Relaxed structures: Bi2Sb2Se3Te3

Shear strain was applied to Bi2Sb2Se3Te3 between [100] and [010]. The strain is the decrease of the right angle between them, in hundredths of a radian. Indices refer to the conventional cell of the ordered crystal (P1). Only the atoms relaxed in the strained cells.

Bi2Sb2Se3Te3 (Pm), +1.5% shear strain between [100] and [010], relaxed in PBE+D3(BJ) (VASP):
10
Lattice="4.2069 0.0311 -0.0003 0.054 7.2778 0.0029 -0.0187 -2.4176 9.7195" pbc="T T T"
Sb 2.156 6.139 1.827
Bi 0.025 2.346 1.976
Te 0.055 4.93 3.563
Te 2.13 1.141 3.785
Se 2.116 3.775 6.121
Se 4.189 -0.05 6.318
Bi 4.216 2.531 7.667
Sb 2.078 -1.252 7.796
Se 0.036 4.849 9.62
Te 2.114 1.252 9.657

Bi2Sb2Se3Te3 (Pm), +3% shear strain between [100] and [010], relaxed in PBE+D3(BJ) (VASP):
10
Lattice="4.2068 0.0627 -0.0003 0.1086 7.2778 0.0029 -0.0368 -2.4176 9.7195" pbc="T T T"
Sb 2.21 6.156 1.826
Bi 0.05 2.346 1.977
Te 0.11 4.931 3.562
Te 2.157 1.157 3.785
Se 2.13 3.791 6.122
Se 4.173 -0.018 6.319
Bi 4.227 2.561 7.667
Sb 2.053 -1.238 7.797
Se 0.073 4.849 9.62
Te 2.125 1.268 9.658

Bi2Sb2Se3Te3 (Pm), +4.5% shear strain between [100] and [010], relaxed in PBE+D3(BJ) (VASP):
10
Lattice="4.2068 0.0942 -0.0003 0.1632 7.2777 0.0029 -0.055 -2.4176 9.7195" pbc="T T T"
Sb 2.263 6.172 1.825
Bi 0.077 2.347 1.977
Te 0.165 4.932 3.56
Te 2.185 1.174 3.785
Se 2.143 3.807 6.123
Se 4.155 0.013 6.32
Bi 4.236 2.591 7.667
Sb 2.028 -1.224 7.798
Se 0.11 4.849 9.62
Te 2.137 1.285 9.658
